Crystal record: LiGaSTe (I212121)

LiGaSTe was derived from AgGaSTe (I212121) by replacing Ag by Li.

The geometry is from r2SCAN (our DFT code, 500 eV cutoff) under symmetry constraints. Values from the hybrid HSE06 (VASP), PBEsol (our DFT code) and the machine-learned potential PET-OMAD-S follow a separate relaxation.

Computing times, on virtual CPUs of a shared AMD EPYC server
Method | k-points | One run
r2SCAN (our DFT code) | 6×6×6 | 69 s on 1 CPU
PBEsol (our DFT code) | 6×6×6 | 46 s on 1 CPU
r2SCAN+D3(BJ)-ATM (our DFT code) | 6×6×6 | 46 s on 1 CPU
MS-PBEl (VASP) | 6×6×6 | not given
HISS (our DFT code) | 3×3×3 | 66 s on 1 CPU
HSE06 (VASP) | 3×3×3 | not given
PET-OMAD-S | n/a | under 1 s on 1 CPU
One run is the wall time to compute the 8-atom cell from scratch, at fixed geometry with those k-points, plus any analysis of its bands, orbitals and charges, which differs between methods. Semilocal runs correct the energies, forces and stresses of HISS (our DFT code) and HSE06 (VASP) for a coarse k-mesh, and a single run's time leaves them out.

Spin-orbit coupling is left out of the properties listed below, though the crystal holds Te. The formation energy's elemental references include the S8 molecule. The HSE06 k-mesh is coarse, which can put its gap about 0.1 eV off.

Band gap (eV): r2SCAN gives 2.60, HSE06 gives 3.00, PBEsol gives 2.10
Formation energy (eV/atom): r2SCAN gives −0.944, HSE06 gives −0.912, PBEsol gives −0.790, PET-OMAD-S gives −0.785
Volume per atom (Å³): r2SCAN gives 24.49, HSE06 gives 24.42, PBEsol gives 23.89, PET-OMAD-S gives 23.91
Mean static permittivity: PBEsol gives 9.7
Bulk modulus (GPa): PBEsol gives 36, PET-OMAD-S gives 35
Harmonic-mean electron mass (m_e): r2SCAN gives 0.343, HSE06 gives 0.322
Harmonic-mean hole mass (m_e): r2SCAN gives 0.46, HSE06 gives 0.43, PBEsol gives 0.39
Long-wavelength refractive index: PBEsol gives 2.58
Shear modulus (GPa): PBEsol gives 18, PET-OMAD-S gives 18

In r2SCAN the gap is direct; the valence edge is mainly Te p and S p.

At 0 K, r2SCAN finds no imaginary vibration at the zone centre.

Orthorhombic, I212121 (No. 24), with a = 5.826 Å, b = 6.138 Å, c = 10.958 Å
S 4b (1/4, 0.459, 0)
Ga 4c (0, 1/4, 0.1161)
Li 4c (0, 1/4, 0.5889)
Te 4a (0.257, 0, 1/4)

Li has 2 S at 2.50 and 2 Te at 2.73 Å; Ga has 2 S at 2.32 and 2 Te at 2.60 Å.